Relaxed structures: CaZn2Sb2

Hydrostatic pressure was applied to CaZn2Sb2. The atoms and the lattice relaxed at each pressure.

CaZn2Sb2 (P-3m1), at 0.5 GPa, relaxed in r2SCAN:
{"group": "P-3m1", "cell": {"a": 4.428, "c": 7.431}, "sites": [["Ca", "1a", 0, 0, 0], ["Sb", "2d", "1/3", "2/3", 0.2583], ["Zn", "2d", "1/3", "2/3", 0.6319]]}

CaZn2Sb2 (P-3m1), at 1 GPa, relaxed in r2SCAN:
{"group": "P-3m1", "cell": {"a": 4.416, "c": 7.402}, "sites": [["Ca", "1a", 0, 0, 0], ["Sb", "2d", "1/3", "2/3", 0.2577], ["Zn", "2d", "1/3", "2/3", 0.6318]]}
